Relaxed structures: WMoS2Se2

One point defect at a time was put into WMoS2Se2: S-on-Mo antisite; Se-on-Mo antisite; O interstitial. The perfect cell has 24 atoms. Its lattice was held, and the atoms relaxed.

A neutral Se-on-Mo antisite in WMoS2Se2 (P-6m2), 24-atom cell, relaxed in PBE+D3(BJ) (VASP):
24
Lattice="6.4225 0 0 -3.2113 5.562 0 0 0 12.4593" pbc="T T T"
W -0.03 1.849 0.015
W 3.184 1.851 0.015
W -1.636 4.631 0.015
W 1.565 4.624 0.015
S 1.578 0.924 1.569
S 4.792 0.911 1.562
S -0.037 3.7 1.577
S 3.174 3.714 1.562
Se 3.433 1.994 4.196
Se -0.12 1.825 4.535
Se -1.704 4.566 4.533
Se 1.538 4.608 4.605
Mo 4.645 1.013 6.245
Se 2.069 1.208 6.245
Mo 3.192 3.536 6.245
Mo -0.102 3.665 6.245
Se 1.538 4.608 7.884
Se -0.12 1.825 7.954
Se -1.704 4.566 7.956
Se 3.433 1.994 8.293
S 1.578 0.924 10.921
S 4.792 0.911 10.928
S -0.037 3.7 10.912
S 3.174 3.714 10.928

A neutral O interstitial in WMoS2Se2 (P-6m2), 24-atom cell, relaxed in PBE+D3(BJ) (VASP):
25
Lattice="6.4225 0 0 -3.2113 5.562 0 0 0 12.4593" pbc="T T T"
S 4.834 0.659 1.362
S 1.622 0.723 1.503
S 0.032 3.493 1.465
S 3.213 3.493 1.465
Se 1.622 5.362 3.376
Se -1.589 4.718 4.732
Se 0.006 1.987 4.757
Se 3.239 1.987 4.757
O 1.622 4.733 5.434
Mo 1.622 1.028 6.416
Mo 4.834 0.985 6.488
Mo 0.069 3.84 6.478
Mo 3.175 3.84 6.478
Se 0.014 1.952 8.119
Se 3.231 1.952 8.119
Se -1.589 4.716 8.112
Se 1.622 4.725 8.244
S 1.622 0.717 10.834
S 4.834 0.732 10.842
S -0.016 3.496 10.815
S 3.26 3.496 10.815
W 1.622 4.375 12.316
W 0.038 1.651 12.376
W 3.207 1.651 12.376
W -1.589 4.426 12.396
